Relaxed structures from a DFT study of Cd on Si's site in Si3N4 (P31c)

They can include metastable forms and reference structures, such as a clean host or a free molecule. Learned potentials proposed many of the starting structures, and made any amorphous part.

A periodic cell (CdN48Si35, charge -2), relaxed in r2SCAN:
84
Lattice="3.8763 -6.7139 5.6197 -7.7525 0 5.6197 -3.8763 -6.7139 -5.6197" pbc="T T T"
N -3.879 -6.726 -3.976
N -2.636 -8.841 -2.625
N -6.324 -6.704 -2.592
N -2.622 -4.631 -2.588
N -1.538 -11.146 -1.328
N -5.129 -9.265 -1.339
N -8.802 -6.423 -1.302
N -1.035 -6.402 -1.271
N -1.173 -2.619 -1.282
Si -3.567 -8.489 -1.196
N -3.859 -6.773 -1.15
N -5.513 -4.489 -1.217
Si -5.491 -6.2 -1.133
Si -2.573 -5.615 -1.136
Si -1.369 -10.024 -0.001
Si -6.196 -9.594 -0.022
Si -8.028 -7.29 -0.025
Si -0.148 -7.227 -0.004
Si -5.265 -3.225 -0.04
Si -2.336 -2.885 -0.021
N -2.779 -9.175 0.067
N -6.416 -6.775 0.187
N -2.701 -4.555 0.21
N -5.599 -9.021 1.526
N -8.815 -7.003 1.508
N -0.751 -6.824 1.472
N -1.696 -2.312 1.502
Si 0.314 -11.737 1.645
N -1.151 -10.844 1.552
Si -10.323 -7.846 1.628
Si -5.613 -7.266 1.637
Si -3.644 -4.92 1.642
N -5.026 -3.891 1.552
Si -1.634 -0.579 1.638
Cd -2.597 -7.78 1.67
N -4.196 -6.452 1.652
N -3.865 -11.195 2.524
N -7.756 -4.469 2.492
N 0.041 -4.409 2.584
Si -4.085 -12.874 2.809
Si -5.213 -10.141 2.807
Si -8.019 -6.159 2.815
Si -0.137 -6.112 2.805
Si -6.189 -3.787 2.798
Si 1.626 -3.808 2.829
Si -9.117 -3.447 2.81
Si -1.361 -3.429 2.797
Si -2.268 -10.58 2.882
N -6.491 -11.314 3.011
N 1.493 -6.669 3.032
N -2.631 -4.582 3.003
N -6.429 -6.754 3.055
N -6.553 -2.117 3.069
N -2.518 -9.014 3.357
N -5.069 -9.326 4.348
N -0.985 -6.362 4.333
N -5.566 -4.422 4.309
Si -6.436 -12.295 4.443
N -3.838 -6.736 4.422
Si -5.47 -6.167 4.381
Si 2.295 -6.133 4.447
Si -2.541 -5.597 4.406
Si -3.558 -8.457 4.511
Si -7.452 -1.71 4.469
N -7.778 -8.943 5.332
N -0.013 -8.918 5.265
N -3.916 -2.26 5.295
Si -6.211 -9.589 5.624
Si -0.21 -7.237 5.599
Si -5.245 -3.308 5.603
N -6.536 -11.294 5.839
N -6.221 -6.779 5.774
N 1.437 -6.721 5.828
N -2.664 -4.581 5.806
N -6.524 -2.147 5.838
N -2.688 -8.838 5.934
N -1.008 -7.022 7.149
N -5.025 -4.107 7.134
N -5.577 -9.03 7.164
Si -5.485 -7.289 7.249
Si -3.543 -5.01 7.242
Si -2.543 -7.83 7.3
N -3.849 -6.706 7.279
N -3.847 -6.729 10.103

A periodic cell (CdN48Si35, atomic moments summing to 1.4 μB), relaxed in r2SCAN:
84
Lattice="3.8763 -6.7139 5.6197 -7.7525 0 5.6197 -3.8763 -6.7139 -5.6197" pbc="T T T"
N -3.88 -6.727 -3.945
N -2.64 -8.842 -2.624
N -6.324 -6.705 -2.588
N -2.626 -4.624 -2.582
N -1.578 -11.145 -1.321
N -5.099 -9.296 -1.327
N -8.793 -6.416 -1.294
N -1.032 -6.404 -1.281
N -1.173 -2.618 -1.279
Si -3.567 -8.478 -1.212
N -5.516 -4.484 -1.22
N -3.863 -6.765 -1.071
Si -5.506 -6.189 -1.139
Si -2.56 -5.601 -1.14
Si -1.34 -10.042 -0.002
Si -6.197 -9.604 -0.019
Si -8.022 -7.284 -0.021
Si -0.138 -7.23 -0.039
Si -5.268 -3.228 -0.039
Si -2.335 -2.875 -0.023
N -2.745 -9.138 0.068
N -6.393 -6.769 0.2
N -2.701 -4.558 0.214
N -0.769 -6.773 1.443
N -5.582 -9.036 1.528
N -8.809 -7.002 1.51
N -5.049 -3.927 1.542
N -1.701 -2.313 1.506
N -1.153 -10.843 1.553
Si -10.318 -7.842 1.625
Si -5.647 -7.307 1.647
Si -3.629 -4.869 1.645
Si -1.636 -0.58 1.639
Si 0.316 -11.739 1.653
Cd -2.532 -7.825 1.692
N -4.159 -6.484 1.663
N -3.869 -11.2 2.516
N -7.763 -4.461 2.489
N 0.039 -4.422 2.561
Si -4.091 -12.882 2.81
Si -5.22 -10.16 2.814
Si -8.021 -6.142 2.801
Si -0.127 -6.117 2.828
Si -6.203 -3.779 2.8
Si 1.632 -3.807 2.813
Si -9.12 -3.439 2.812
Si -1.359 -3.43 2.785
Si -2.273 -10.611 2.877
N -6.502 -11.318 3.015
N 1.489 -6.681 3.033
N -2.63 -4.586 3.008
N -6.41 -6.725 3.051
N -6.555 -2.11 3.064
N -2.554 -9.028 3.338
N -5.078 -9.326 4.346
N -3.856 -6.73 4.344
N -0.993 -6.379 4.327
N -5.565 -4.404 4.307
Si -6.433 -12.299 4.448
Si -5.49 -6.133 4.397
Si -2.533 -5.591 4.414
Si -3.583 -8.464 4.518
Si 2.291 -6.144 4.453
Si -7.452 -1.709 4.469
N -7.774 -8.942 5.34
N -0.02 -8.926 5.264
N -3.9 -2.253 5.295
Si -6.205 -9.602 5.633
Si -0.211 -7.246 5.608
Si -5.241 -3.293 5.601
N -6.548 -11.296 5.842
N -6.229 -6.766 5.783
N 1.434 -6.723 5.831
N -2.663 -4.587 5.808
N -6.519 -2.138 5.839
N -2.684 -8.825 5.92
N -1.011 -7.02 7.148
N -5.023 -4.101 7.129
N -5.579 -9.029 7.16
N -3.855 -6.707 7.247
Si -3.548 -5.011 7.243
Si -2.542 -7.825 7.3
Si -5.485 -7.295 7.251
N -3.85 -6.726 10.102

A periodic cell (CdN48Si35, charge +2), relaxed in r2SCAN:
84
Lattice="3.8763 -6.7139 5.6197 -7.7525 0 5.6197 -3.8763 -6.7139 -5.6197" pbc="T T T"
N -3.903 -6.753 -3.959
N -6.4 -6.714 -2.614
N -2.602 -4.599 -2.578
N -2.626 -8.784 -2.447
N -3.973 -6.605 -1.38
N -1.671 -11.156 -1.25
N -8.821 -6.379 -1.256
N -0.993 -6.384 -1.293
N -5.665 -4.414 -1.275
N -1.168 -2.627 -1.278
N -5.064 -9.326 -1.25
Si -3.71 -8.296 -1.189
Si -5.637 -6.105 -1.203
Si -2.526 -5.625 -1.13
Si -0.79 -10.386 -0.044
Si -6.25 -9.636 -0.004
Si -8.021 -7.288 -0.009
Si -0.225 -7.199 0.033
Si -5.302 -3.302 0
Si -2.318 -2.897 -0.015
N -6.363 -6.781 0.184
N -2.676 -4.575 0.202
N -3.226 -7.282 0.336
N -3.914 -6.772 1.344
N -5.625 -9.077 1.516
N -8.803 -7.004 1.53
N -5.019 -4.093 1.536
N -1.753 -2.32 1.533
N -1.164 -10.838 1.597
Si -5.574 -7.375 1.603
N -0.855 -6.948 1.55
Si -3.535 -4.999 1.621
Si -1.678 -0.595 1.637
Si 0.296 -11.793 1.749
Si -10.309 -7.847 1.685
N -3.972 -11.252 2.428
N -7.734 -4.478 2.458
N 0.032 -4.36 2.535
Si -4.166 -12.915 2.794
Si -2.455 -10.571 2.798
Si -5.268 -10.177 2.799
Si -7.954 -6.159 2.793
Si -0.191 -6.035 2.77
Si -6.169 -3.828 2.821
Si -9.063 -3.453 2.812
Si -1.374 -3.426 2.809
Cd -0.438 -8.727 2.854
Si 1.602 -3.767 2.877
N -6.562 -11.32 3.024
N -2.689 -8.947 3.028
N -6.301 -6.687 2.974
N 1.434 -6.665 3.012
N -2.624 -4.611 3.011
N -6.555 -2.145 3.044
N -5.057 -9.351 4.324
N -3.855 -6.737 4.33
N -0.986 -6.364 4.33
Si -6.486 -12.321 4.416
Si -3.539 -8.452 4.372
Si -5.471 -6.158 4.403
Si 2.234 -6.192 4.442
Si -2.553 -5.622 4.419
N -5.587 -4.423 4.355
Si -7.441 -1.724 4.477
N -0.041 -8.961 5.201
N -7.809 -8.901 5.3
N -3.93 -2.254 5.289
Si -6.177 -9.474 5.595
Si -0.247 -7.238 5.62
Si -5.266 -3.3 5.639
N -6.832 -11.202 5.773
N -2.676 -8.845 5.839
N -6.264 -6.826 5.758
N 1.406 -6.764 5.825
N -2.714 -4.608 5.807
N -6.543 -2.139 5.892
N -1.052 -7.081 7.144
N -5.623 -9.027 7.184
Si -5.504 -7.268 7.241
N -3.882 -6.722 7.245
Si -3.59 -5.022 7.246
N -5.048 -4.073 7.19
Si -2.593 -7.865 7.255
N -3.889 -6.743 10.092

A periodic cell (CdN48Si35, charge +4, atomic moments summing to 1.4 μB), relaxed in r2SCAN:
84
Lattice="3.8763 -6.7139 5.6197 -7.7525 0 5.6197 -3.8763 -6.7139 -5.6197" pbc="T T T"
N -3.871 -6.737 -3.971
N -6.277 -6.428 -2.686
N -2.658 -8.83 -2.607
N -2.646 -4.588 -2.572
N -1.686 -11.126 -1.31
N -5.079 -9.281 -1.312
N -8.787 -6.42 -1.303
N -1.026 -6.405 -1.259
N -5.575 -4.415 -1.303
N -1.167 -2.628 -1.285
Si -3.566 -8.43 -1.181
N -3.86 -6.722 -1.062
Si -5.47 -6.157 -1.088
Si -2.542 -5.603 -1.128
Si -1.39 -10.008 -0.05
Si -6.215 -9.584 -0.036
Si -8.016 -7.276 -0.014
Si -0.226 -7.27 0.024
Si -5.247 -3.286 -0.045
Si -2.3 -2.902 -0.013
N -2.786 -9.06 0.19
N -6.361 -6.748 0.209
N -2.687 -4.578 0.239
N -1.099 -10.823 1.534
N -5.64 -9.039 1.521
N -8.801 -7.011 1.515
N -5.049 -4.051 1.493
N -1.776 -2.284 1.533
Si 0.403 -11.795 1.615
Si -10.307 -7.86 1.622
Si -5.634 -7.347 1.641
N -0.852 -7.114 1.591
Si -1.611 -0.578 1.582
Si -3.573 -4.948 1.673
N -4 -6.691 1.91
N -3.928 -11.174 2.426
N -7.758 -4.49 2.454
N -0.003 -4.421 2.458
Si -2.275 -11.274 2.691
Si -4.209 -12.878 2.783
Si -5.285 -10.161 2.755
Cd -0.302 -8.922 2.792
Si -8.018 -6.169 2.804
Si -0.19 -6.098 2.761
Si -6.209 -3.8 2.772
Si 1.578 -3.796 2.787
Si -9.073 -3.462 2.811
Si -1.353 -3.408 2.791
N -6.51 -11.354 3.001
N -3.566 -7.341 2.982
N -6.378 -6.704 3.031
N 1.447 -6.678 3.011
N -2.628 -4.575 3.03
N -6.589 -2.124 2.97
N -5.085 -9.366 4.318
N -3.858 -6.64 4.324
N -0.984 -6.362 4.325
N -5.6 -4.358 4.306
Si -6.443 -12.327 4.431
Si 2.265 -6.127 4.417
Si -5.623 -6.042 4.419
Si -7.45 -1.701 4.429
Si -2.446 -5.493 4.457
Si -3.787 -8.382 4.626
N -0.019 -8.943 5.145
N -7.796 -8.968 5.291
N -3.902 -2.233 5.265
Si -6.245 -9.64 5.612
Si -0.188 -7.221 5.582
Si -5.251 -3.255 5.601
N -6.5 -11.324 5.827
N -2.641 -8.813 5.753
N -6.283 -6.776 5.776
N 1.44 -6.711 5.812
N -2.661 -4.562 5.839
N -6.529 -2.111 5.81
N -1.004 -7.069 7.11
N -3.873 -6.722 7.129
N -5.043 -4.087 7.123
N -5.659 -9.034 7.171
Si -2.556 -7.824 7.235
Si -5.514 -7.273 7.236
Si -3.587 -5.003 7.233
N -3.877 -6.718 10.042

A periodic cell (CdN48Si35, charge +4, atomic moments summing to 1.4 μB), relaxed in r2SCAN:
84
Lattice="3.8763 -6.7139 5.6197 -7.7525 0 5.6197 -3.8763 -6.7139 -5.6197" pbc="T T T"
N -3.869 -6.735 -3.973
N -6.28 -6.423 -2.691
N -2.671 -8.83 -2.6
N -2.634 -4.594 -2.576
N -1.675 -11.126 -1.31
N -5.073 -9.28 -1.306
N -8.793 -6.424 -1.302
N -1.028 -6.409 -1.257
N -5.567 -4.418 -1.307
N -1.164 -2.633 -1.291
Si -3.562 -8.433 -1.163
N -3.86 -6.724 -1.059
Si -5.467 -6.155 -1.084
Si -2.542 -5.605 -1.128
Si -5.247 -3.287 -0.052
Si -1.39 -10.01 -0.034
Si -6.215 -9.583 -0.036
Si -8.017 -7.275 -0.012
Si -0.244 -7.277 0.037
Si -2.296 -2.902 -0.019
N -2.775 -9.039 0.231
N -6.358 -6.75 0.214
N -2.689 -4.578 0.239
N -1.096 -10.83 1.539
N -5.64 -9.045 1.519
N -8.8 -7.017 1.518
N -5.041 -4.054 1.49
N -1.778 -2.281 1.529
Si 0.406 -11.791 1.617
Si -10.31 -7.861 1.625
Si -5.629 -7.359 1.644
N -0.894 -7.116 1.595
Si -1.61 -0.573 1.578
Si -3.564 -4.945 1.68
N -3.985 -6.716 1.925
N -3.932 -11.175 2.432
N -7.753 -4.499 2.453
N 0 -4.415 2.461
Si -2.278 -11.279 2.687
Si -0.203 -6.09 2.744
Si -4.214 -12.881 2.782
Si -5.29 -10.168 2.755
Cd -0.271 -8.909 2.788
Si -8.016 -6.175 2.808
Si -6.207 -3.803 2.764
Si 1.581 -3.794 2.791
Si -9.065 -3.463 2.802
Si -1.348 -3.399 2.791
N -6.515 -11.355 3
N -3.562 -7.344 3.022
N -6.371 -6.711 3.033
N 1.437 -6.677 3.007
N -2.625 -4.565 3.037
N -6.598 -2.13 2.955
N -5.093 -9.358 4.306
N -0.985 -6.365 4.322
N -5.6 -4.356 4.301
Si -6.451 -12.326 4.429
N -3.863 -6.622 4.358
Si 2.264 -6.128 4.413
Si -5.631 -6.043 4.43
Si -7.447 -1.703 4.423
Si -2.444 -5.495 4.464
Si -3.767 -8.382 4.556
N -0.018 -8.944 5.14
N -7.797 -8.971 5.31
N -3.901 -2.23 5.262
Si -6.238 -9.632 5.61
Si -0.194 -7.221 5.582
Si -5.249 -3.255 5.598
N -2.638 -8.807 5.717
N -6.514 -11.318 5.818
N -6.305 -6.765 5.79
N 1.435 -6.714 5.808
N -2.659 -4.558 5.84
N -6.523 -2.107 5.807
N -1.011 -7.076 7.112
N -3.876 -6.714 7.133
N -5.046 -4.085 7.121
N -5.636 -9.033 7.16
Si -2.568 -7.83 7.214
Si -5.511 -7.271 7.234
Si -3.589 -4.999 7.232
N -3.879 -6.725 10.038

A periodic cell (CdN48Si35, charge -1, atomic moments summing to 0.7 μB), relaxed in r2SCAN:
84
Lattice="3.8763 -6.7139 5.6197 -7.7525 0 5.6197 -3.8763 -6.7139 -5.6197" pbc="T T T"
N -3.879 -6.726 -3.957
N -2.644 -8.839 -2.62
N -6.327 -6.705 -2.592
N -2.624 -4.63 -2.585
N -1.552 -11.145 -1.323
N -5.119 -9.277 -1.334
N -8.798 -6.418 -1.299
N -1.03 -6.404 -1.275
N -1.173 -2.62 -1.28
Si -3.571 -8.49 -1.195
N -5.518 -4.484 -1.22
N -3.867 -6.768 -1.109
Si -5.504 -6.191 -1.141
Si -2.565 -5.611 -1.138
Si -1.361 -10.026 -0.004
Si -6.199 -9.6 -0.024
Si -8.028 -7.287 -0.025
Si -0.148 -7.235 -0.014
Si -5.265 -3.224 -0.042
Si -2.335 -2.88 -0.02
N -2.756 -9.138 0.072
N -6.406 -6.77 0.192
N -2.7 -4.559 0.211
N -1.152 -10.842 1.548
N -5.593 -9.03 1.526
N -8.811 -7.004 1.509
N -0.759 -6.816 1.467
N -5.04 -3.914 1.546
N -1.698 -2.312 1.505
Si 0.315 -11.737 1.648
Si -10.321 -7.845 1.63
Si -5.634 -7.292 1.635
N -4.175 -6.471 1.64
Si -3.634 -4.889 1.644
Si -1.635 -0.58 1.638
Cd -2.569 -7.801 1.7
N -3.866 -11.195 2.517
N -7.76 -4.466 2.491
N 0.04 -4.414 2.572
Si -4.089 -12.877 2.807
Si -5.217 -10.153 2.809
Si -8.02 -6.151 2.807
Si -0.131 -6.112 2.813
Si -6.198 -3.783 2.8
Si 1.627 -3.807 2.827
Si -9.119 -3.444 2.811
Si -1.357 -3.429 2.792
Si -2.269 -10.593 2.874
N -6.496 -11.318 3.011
N -6.414 -6.737 3.049
N 1.493 -6.674 3.033
N -2.631 -4.584 3.006
N -6.554 -2.113 3.065
N -2.507 -9.018 3.362
N -5.067 -9.33 4.345
N -0.986 -6.367 4.331
N -5.567 -4.413 4.309
Si -6.436 -12.297 4.445
N -3.848 -6.731 4.372
Si -5.482 -6.149 4.392
Si 2.294 -6.135 4.45
Si -2.533 -5.593 4.411
Si -3.567 -8.46 4.512
Si -7.453 -1.71 4.469
N -7.772 -8.946 5.331
N -0.014 -8.921 5.269
N -3.911 -2.257 5.296
Si -6.206 -9.598 5.626
Si -0.209 -7.24 5.603
Si -5.245 -3.3 5.605
N -6.538 -11.297 5.841
N -6.227 -6.775 5.777
N 1.438 -6.722 5.829
N -2.669 -4.584 5.807
N -6.522 -2.14 5.84
N -2.689 -8.834 5.928
N -1.011 -7.021 7.147
N -5.027 -4.102 7.135
N -5.576 -9.031 7.16
Si -5.489 -7.293 7.249
Si -3.55 -5.01 7.243
Si -2.544 -7.827 7.299
N -3.855 -6.707 7.259
N -3.848 -6.729 10.104

A periodic cell (CdN48Si35, charge +1, atomic moments summing to 0.7 μB), relaxed in r2SCAN:
84
Lattice="3.8763 -6.7139 5.6197 -7.7525 0 5.6197 -3.8763 -6.7139 -5.6197" pbc="T T T"
N -3.903 -6.751 -4.021
N -6.403 -6.702 -2.622
N -2.601 -4.576 -2.611
N -2.635 -8.761 -2.427
N -3.978 -6.567 -1.42
N -5.083 -9.301 -1.261
N -8.83 -6.372 -1.258
N -1.001 -6.364 -1.306
N -5.676 -4.415 -1.266
N -1.167 -2.625 -1.282
N -1.672 -11.148 -1.247
Si -5.6 -6.111 -1.206
Si -2.554 -5.611 -1.185
Si -3.71 -8.243 -1.117
Si -0.81 -10.374 -0.033
Si -6.254 -9.621 -0.014
Si -8.025 -7.283 -0.011
Si -0.261 -7.177 0.037
Si -5.297 -3.318 0.009
Si -2.314 -2.914 -0.012
N -6.379 -6.78 0.167
N -2.651 -4.594 0.183
N -3.131 -7.633 0.458
N -3.888 -6.842 1.329
N -5.659 -9.068 1.518
N -8.811 -7 1.528
N -4.995 -4.131 1.532
N -1.755 -2.32 1.529
N -1.175 -10.834 1.604
Si -5.54 -7.356 1.57
N -0.83 -6.908 1.572
Si -3.509 -5.103 1.581
Si -1.673 -0.593 1.637
Si 0.285 -11.796 1.735
Si -10.32 -7.846 1.697
N -3.977 -11.238 2.434
N -7.725 -4.473 2.447
N 0.033 -4.34 2.555
Si -4.163 -12.904 2.797
Si -2.457 -10.565 2.818
Si -5.279 -10.161 2.788
Cd -0.449 -8.713 2.847
Si -7.945 -6.159 2.785
Si -0.181 -6.011 2.792
Si -6.148 -3.84 2.811
Si -9.052 -3.445 2.802
Si -1.388 -3.416 2.821
Si 1.595 -3.733 2.891
N -6.566 -11.312 3.02
N -6.29 -6.681 2.958
N 1.443 -6.655 3.019
N -2.618 -4.635 2.987
N -6.547 -2.15 3.045
N -2.676 -8.944 3.058
N -5.068 -9.343 4.322
N -0.983 -6.36 4.344
Si -6.492 -12.311 4.413
Si -3.539 -8.452 4.387
N -3.856 -6.741 4.363
Si -5.474 -6.165 4.397
Si 2.24 -6.185 4.446
Si -2.557 -5.621 4.412
N -5.588 -4.427 4.357
Si -7.437 -1.725 4.478
N -0.038 -8.969 5.21
N -7.83 -8.887 5.321
N -3.946 -2.251 5.282
Si -6.191 -9.451 5.594
Si -0.245 -7.245 5.625
Si -5.271 -3.301 5.642
N -6.842 -11.184 5.765
N -6.276 -6.826 5.752
N 1.406 -6.763 5.823
N -2.724 -4.599 5.796
N -2.675 -8.856 5.855
N -6.549 -2.143 5.897
N -1.054 -7.074 7.148
N -5.626 -9.013 7.183
Si -5.51 -7.253 7.236
N -3.881 -6.715 7.246
Si -3.592 -5.011 7.239
N -5.055 -4.066 7.198
Si -2.592 -7.864 7.259
N -3.886 -6.742 10.073

A periodic cell (CdN48Si35, charge +3, atomic moments summing to 0.7 μB), relaxed in r2SCAN:
84
Lattice="3.8763 -6.7139 5.6197 -7.7525 0 5.6197 -3.8763 -6.7139 -5.6197" pbc="T T T"
N -3.904 -6.749 -3.951
N -6.392 -6.7 -2.612
N -2.617 -4.564 -2.597
N -2.633 -8.786 -2.445
N -1.676 -11.172 -1.275
N -5.072 -9.324 -1.252
N -3.947 -6.608 -1.331
N -8.822 -6.369 -1.266
N -1.021 -6.38 -1.325
N -5.648 -4.402 -1.292
N -1.178 -2.625 -1.281
Si -3.713 -8.306 -1.18
Si -5.625 -6.096 -1.197
Si -2.534 -5.583 -1.169
Si -0.795 -10.392 -0.077
Si -0.241 -7.229 -0.057
Si -6.261 -9.628 -0.008
Si -8.025 -7.279 -0.023
Si -5.313 -3.293 -0.006
Si -2.314 -2.899 -0.003
N -6.369 -6.768 0.186
N -2.672 -4.585 0.202
N -3.236 -7.357 0.405
N -3.921 -6.792 1.363
N -5.636 -9.069 1.512
N -8.815 -6.995 1.515
N -0.789 -6.999 1.546
N -5.024 -4.097 1.525
N -1.747 -2.321 1.537
N -1.155 -10.821 1.57
Si -5.597 -7.369 1.609
Si -3.549 -5.002 1.618
Si -1.678 -0.593 1.644
Si 0.294 -11.792 1.724
Si -10.313 -7.848 1.685
N -3.953 -11.219 2.424
N -7.737 -4.468 2.441
N 0.024 -4.378 2.545
Si -4.158 -12.889 2.792
Si -2.43 -10.539 2.779
Si -5.276 -10.175 2.784
Si -7.964 -6.148 2.764
Si -0.216 -6.029 2.837
Si -6.17 -3.817 2.809
Si -9.051 -3.439 2.801
Si -1.376 -3.424 2.813
Cd -0.284 -8.824 2.897
Si 1.597 -3.763 2.865
N -6.562 -11.32 3.014
N -2.59 -8.896 3.031
N -6.325 -6.691 2.986
N 1.392 -6.703 3.02
N -2.606 -4.642 2.994
N -6.57 -2.14 3.04
N -5.04 -9.341 4.305
N -3.881 -6.733 4.334
N -1.016 -6.381 4.347
N -5.59 -4.41 4.341
Si -6.489 -12.328 4.4
Si -3.518 -8.436 4.358
Si 2.223 -6.206 4.445
Si -5.494 -6.139 4.404
Si -2.578 -5.618 4.429
Si -7.446 -1.725 4.48
N -0.038 -8.964 5.221
N -7.803 -8.912 5.253
N -3.938 -2.246 5.28
Si -6.167 -9.495 5.57
Si -0.255 -7.246 5.638
Si -5.271 -3.292 5.632
N -6.835 -11.2 5.753
N -2.683 -8.833 5.838
N -6.317 -6.781 5.775
N 1.397 -6.764 5.833
N -2.727 -4.598 5.804
N -6.552 -2.14 5.894
N -5.651 -9.021 7.171
Si -5.523 -7.261 7.232
N -1.062 -7.06 7.153
N -3.905 -6.717 7.242
Si -3.601 -5.016 7.241
N -5.061 -4.074 7.18
Si -2.601 -7.855 7.256
N -3.9 -6.745 10.086

A periodic cell (CdN48Si35, charge -4), relaxed in r2SCAN:
84
Lattice="3.8763 -6.7139 5.6197 -7.7525 0 5.6197 -3.8763 -6.7139 -5.6197" pbc="T T T"
N -3.765 -6.693 -3.918
N -6.232 -6.73 -2.704
N -2.61 -8.836 -2.605
N -2.595 -4.634 -2.6
N -1.546 -11.091 -1.353
N -5.099 -9.311 -1.315
N -8.751 -6.41 -1.321
N -1.018 -6.398 -1.281
N -1.218 -2.761 -1.263
Si -3.556 -8.501 -1.191
Si -5.477 -6.247 -1.232
Si -2.576 -5.629 -1.156
N -5.497 -4.513 -1.223
N -3.84 -6.8 -1.145
Si -7.996 -7.299 -0.054
Si -1.354 -10.009 -0.007
Si -6.18 -9.613 -0.017
Si -0.136 -7.225 -0.013
Si -5.269 -3.238 -0.027
Si -2.381 -2.946 -0.004
N -2.754 -9.15 0.084
N -6.375 -6.805 0.145
N -2.758 -4.61 0.206
Si -1.402 -0.765 1.242
N -1.111 -10.823 1.54
N -5.579 -9.032 1.523
N -8.731 -7.022 1.51
N -0.746 -6.819 1.459
Si 0.35 -11.733 1.637
Si -5.605 -7.277 1.617
N -5.034 -3.895 1.574
N -1.906 -2.426 1.586
Si -10.243 -7.829 1.662
Cd -2.58 -7.782 1.703
N -4.192 -6.476 1.688
Si -3.668 -4.936 1.658
N -3.84 -11.21 2.504
N -7.728 -4.484 2.465
N 0.029 -4.403 2.58
Si -3.988 -12.924 2.766
Si -5.18 -10.157 2.799
Si -7.98 -6.153 2.81
Si -0.14 -6.109 2.801
Si 1.621 -3.793 2.804
Si -6.207 -3.715 2.835
Si -9.074 -3.461 2.809
Si -1.411 -3.46 2.823
Si -2.245 -10.61 2.875
N -6.474 -11.292 2.997
N 1.494 -6.647 3.009
N -2.643 -4.64 3.027
N -6.411 -6.778 3.055
N -6.635 -2.102 3.143
N -2.512 -9.042 3.368
N -5.05 -9.336 4.343
N -0.998 -6.389 4.317
N -5.562 -4.429 4.314
Si -6.402 -12.295 4.414
N -3.837 -6.761 4.439
Si -5.457 -6.17 4.373
Si 2.282 -6.069 4.426
Si -2.542 -5.633 4.423
Si -3.541 -8.477 4.531
Si -7.818 -1.595 4.942
N -7.755 -8.937 5.323
N -0.028 -8.919 5.256
N -3.887 -2.276 5.278
Si -6.19 -9.592 5.621
Si -0.211 -7.232 5.609
Si -5.243 -3.292 5.587
N -6.495 -11.287 5.826
N -6.213 -6.78 5.77
N 1.363 -6.576 5.798
N -2.65 -4.597 5.81
N -6.461 -2.132 5.894
N -2.691 -8.85 5.958
N -5.015 -4.106 7.124
N -5.566 -9.03 7.163
Si -5.466 -7.287 7.248
N -1.018 -7.039 7.153
Si -3.534 -5.017 7.245
N -3.845 -6.703 7.263
Si -2.555 -7.864 7.383
N -3.855 -6.627 10.043

A periodic cell (CdN48Si35, charge -3, atomic moments summing to 0.4 μB), relaxed in r2SCAN:
84
Lattice="3.8763 -6.7139 5.6197 -7.7525 0 5.6197 -3.8763 -6.7139 -5.6197" pbc="T T T"
N -3.833 -6.724 -3.969
N -6.269 -6.724 -2.657
N -2.618 -8.845 -2.617
N -2.611 -4.66 -2.611
N -1.54 -11.13 -1.334
N -5.104 -9.289 -1.329
N -8.764 -6.413 -1.313
N -1.022 -6.4 -1.273
N -1.205 -2.731 -1.309
Si -3.552 -8.497 -1.195
Si -5.477 -6.224 -1.179
N -5.497 -4.502 -1.214
N -3.845 -6.788 -1.15
Si -2.57 -5.62 -1.144
Si -1.359 -10.021 -0.005
Si -6.178 -9.606 -0.022
Si -8.012 -7.3 -0.039
Si -0.142 -7.229 -0.004
Si -5.258 -3.229 -0.024
Si -2.332 -2.9 -0.02
N -2.758 -9.158 0.078
N -6.394 -6.79 0.163
N -2.728 -4.572 0.206
N -1.127 -10.836 1.547
N -5.571 -9.023 1.517
N -8.784 -7.021 1.504
N -0.748 -6.831 1.472
N -1.765 -2.371 1.541
Si -1.561 -0.642 1.508
Si 0.331 -11.75 1.625
Si -10.297 -7.857 1.628
Si -5.605 -7.269 1.624
N -5.029 -3.877 1.581
Cd -2.595 -7.781 1.694
N -4.194 -6.453 1.663
Si -3.653 -4.917 1.65
N -3.837 -11.201 2.515
N -7.738 -4.49 2.461
N 0.043 -4.419 2.589
Si -4.035 -12.894 2.789
Si -5.181 -10.144 2.797
Si -8.002 -6.169 2.808
Si -0.133 -6.123 2.81
Si -6.207 -3.751 2.829
Si 1.631 -3.81 2.822
Si -9.107 -3.484 2.781
Si -1.374 -3.454 2.812
Si -2.243 -10.591 2.884
N -6.463 -11.295 2.992
N 1.497 -6.676 3.034
N -2.634 -4.612 3.017
N -6.419 -6.775 3.055
N -6.627 -2.104 3.146
N -2.498 -9.026 3.376
N -5.051 -9.331 4.342
N -0.994 -6.382 4.329
N -5.562 -4.432 4.313
Si -6.405 -12.285 4.418
N -3.837 -6.753 4.431
Si -5.464 -6.175 4.379
Si 2.304 -6.12 4.45
Si -2.541 -5.618 4.414
Si -3.542 -8.469 4.531
Si -7.61 -1.677 4.639
N -7.765 -8.942 5.322
N -0.011 -8.915 5.276
N -3.891 -2.273 5.284
Si -6.199 -9.591 5.614
Si -0.215 -7.233 5.612
Si -5.23 -3.311 5.601
N -6.512 -11.291 5.825
N -6.216 -6.783 5.776
N 1.391 -6.639 5.828
N -2.652 -4.591 5.807
N -6.482 -2.163 5.862
N -2.686 -8.846 5.962
N -5.011 -4.116 7.134
N -5.567 -9.038 7.152
N -1.016 -7.036 7.164
Si -3.531 -5.018 7.245
Si -5.476 -7.296 7.253
N -3.846 -6.708 7.271
Si -2.554 -7.851 7.361
N -3.828 -6.663 10.049
